Computed properties of La4Ge2Br3Cl (Cm)

La4Ge2Br3Cl was built from Y2GeCl2 (P-3m1) by replacing 75% of the Cl by Br in an ordered pattern, then replacing Y by La.

How was it computed?
The geometry is from r2SCAN+D3(BJ) (our DFT code, 500 eV cutoff) under symmetry constraints. Single-point runs followed with the hybrid HSE06+D3(BJ) (our DFT code).

Computing times, on virtual CPUs of a shared AMD EPYC server
Method | k-points | One run
r2SCAN+D3(BJ) (our DFT code) | 6×4×6 | 2.9 min on 1 CPU
r2SCAN (our DFT code) | 6×4×6 | 1.7 min on 1 CPU
TM (VASP) | 6×4×6 | not given
r2SCAN0 (our DFT code) | 4×2×4 | 2.6 min on 2 CPUs
HSE06+D3(BJ) (our DFT code) | 6×4×6 | 91 s on 8 CPUs
One run is the wall time to compute the 10-atom cell from scratch, at fixed geometry with those k-points, plus any analysis of its bands, orbitals and charges, which differs between methods.

The formation energy's elemental references include the Br2 molecule.

What does the calculation predict?
Property | r2SCAN+D3(BJ) | HSE06+D3(BJ)
Band gap (eV) | 0.59 | 0.69
Formation energy (eV/atom) | −1.898 | n/a
Volume per atom (Å³) | 32.66 | n/a
Harmonic-mean hole mass (m_e) | 0.96 | 0.74

In r2SCAN+D3(BJ) the gap is nearly direct; the valence edge is mainly Ge p and La d; the conduction edge is mainly La d. r2SCAN0 typically makes a semiconductor's gap 0.7 eV too wide. The hybrid r2SCAN0 in our DFT code disagrees on the band gap, giving 1.49 eV. Local-orbital rev-vdW-DF2 in the program CP2K disagrees on the band gap, giving 0.15 eV. r2SCAN+D3(BJ) in the program GPAW has no result, as it didn't converge within the allowed steps.

What is known of its stability?
At 0 K, the machine-learned potential PET-MAD-S 1.6+D3(BJ) finds no imaginary vibration in a supercell of 80 atoms.

Where are the atoms?
data_La4Ge2Br3Cl
_symmetry_space_group_name_H-M 'Cm'
_symmetry_Int_Tables_number 8
_cell_length_a 20.821
_cell_length_b 4.414
_cell_length_c 7.639
_cell_angle_alpha 90
_cell_angle_beta 111.5
_cell_angle_gamma 90
loop_
_atom_site_label
_atom_site_fract_x
_atom_site_fract_y
_atom_site_fract_z
Br1 0.3222 0 0.6524
Br2 0.8228 0 0.1591
Cl1 0.6682 0 0.3338
Br3 0.1781 0 0.846
Ge1 0.0005 0 0.0013
Ge2 0.5017 0 0.501
La1 0.0903 0 0.4207
La2 0.5888 0 0.9251
La3 0.9144 0 0.5803
La4 0.413 0 0.0802